Crystal record: Li3AlN2 (I41/amd)

This crystal was built from Li3BN2 (I41/amd) by replacing B by Al.

How was it computed?
PBEsol: plane-wave DFT (VASP), gave the structure
HSE06@PBE: hybrid DFT (GPAW), at the PBEsol geometry
PET-OMat-S+D3(BJ): machine-learned potential, relaxed for itself

Computing times, on virtual CPUs of a shared server
Method | k-points | One run
PBEsol (VASP) | 4×4×4 | not given
HSE06@PBE (GPAW) | 2×2×2 | 1.7 min on 4 CPUs
PET-OMat-S+D3(BJ) | n/a | under 1 s on 1 CPU
One run is the wall time to compute the 24-atom cell from scratch, at fixed geometry with those k-points, plus any analysis of its bands, orbitals and charges, which differs between methods.

A machine-learned potential finds that this structure, once disturbed, distorts and gains at least 292 meV per atom.

Where are the atoms?
The crystal is tetragonal, I41/amd (No. 141, origin choice 1), with a = 7.036 Å, c = 9.951 Å. Its sites are Li 8e (0, 0, 0.395), 16g (0.252, 0.252, 0); Al 8e (0, 0, 0.141); N 16h (0.249, 0, 0.111).

What does the calculation predict?
Property | Method and value
Band gap (eV) | PBEsol gives 0.51, HSE06@PBE gives 1.44
Formation energy (eV/atom) | PBEsol gives −0.513, PET-OMat-S+D3(BJ) gives −0.621
Volume per atom (Å³) | PBEsol gives 10.26, PET-OMat-S+D3(BJ) gives 9.43
Harmonic-mean electron mass (m_e) | PBEsol gives 0.150
Harmonic-mean hole mass (m_e) | PBEsol gives 0.23
Highest TO phonon at Γ (cm⁻¹) | PBEsol gives 975, PET-OMat-S+D3(BJ) gives 1004

In PBEsol the gap is direct; the valence edge is mainly N p; the conduction edge is mainly N s and Al s. Local-orbital PBE in the program SIESTA disagrees on the volume per atom, giving 11.37 Å³.

What is known of its stability?
At 0 K, PBEsol finds it unstable, with imaginary vibration at the zone centre (down to 252i cm⁻¹).